NbCrB3 (C2/m)

NbCrB3 was modelled from Cr2B3 (Cmcm) by making a 2 + 2 superlattice of Cr and Nb (001) planes.

PBEsol: plane-wave DFT (VASP), gave the structure
SevenNet-l3i5: machine-learned potential, relaxed for itself
r2SCAN: meta-GGA DFT (VASP), at the PBEsol geometry

Computing times, on virtual CPUs of a shared Intel Xeon server
Method | k-points | One run
PBEsol (VASP) | 10×5×10 | 13 min on 16 CPUs
r2SCAN (VASP) | 10×5×10 | 12 min on 16 CPUs
SevenNet-l3i5 | n/a | 1.7 s on 1 CPU
One run is the wall time to compute the 20-atom cell from scratch, at fixed geometry with those k-points, plus any analysis of its bands, orbitals and charges, which differs between methods.

The density of states is a broadened average over interpolated bands, and can be 20% or more from the value at the Fermi level itself. The spins were started parallel, and another order may lie lower.

data_NbCrB3
_symmetry_space_group_name_H-M 'C2/m'
_symmetry_Int_Tables_number 12
_cell_length_a 18.799
_cell_length_b 3.153
_cell_length_c 6.009
_cell_angle_alpha 90
_cell_angle_beta 90.5
_cell_angle_gamma 90
loop_
_atom_site_label
_atom_site_fract_x
_atom_site_fract_y
_atom_site_fract_z
B1 0.6159 0 0.1376
B2 0.3826 0 0.3802
B3 0.524 0 0.132
B4 0.4769 0 0.3804
B5 0.3327 0 0.1298
B6 0.3303 0 0.6136
Nb1 0.0708 0 0.8739
Cr1 0.0696 0 0.3833
Nb2 0.2051 0 0.1362
Cr2 0.2 0 0.6228

At 0 K, SevenNet-l3i5 finds no imaginary vibration in a supercell of 40 atoms.

Property | Method and value
Formation energy (eV/atom) | PBEsol gives −0.600, SevenNet-l3i5 gives −0.535
Spin moment per atom (μB) | PBEsol gives 0.08, r2SCAN gives 0.34
Volume per atom (Å³) | PBEsol gives 8.90, SevenNet-l3i5 gives 9.15
Bulk modulus (GPa) | SevenNet-l3i5 gives 285
Density of states within 0.4 eV of E_F (states/eV per atom) | PBEsol gives 0.48, r2SCAN gives 0.32

It has no band gap in PBEsol, and the states at the Fermi level are mainly Cr d.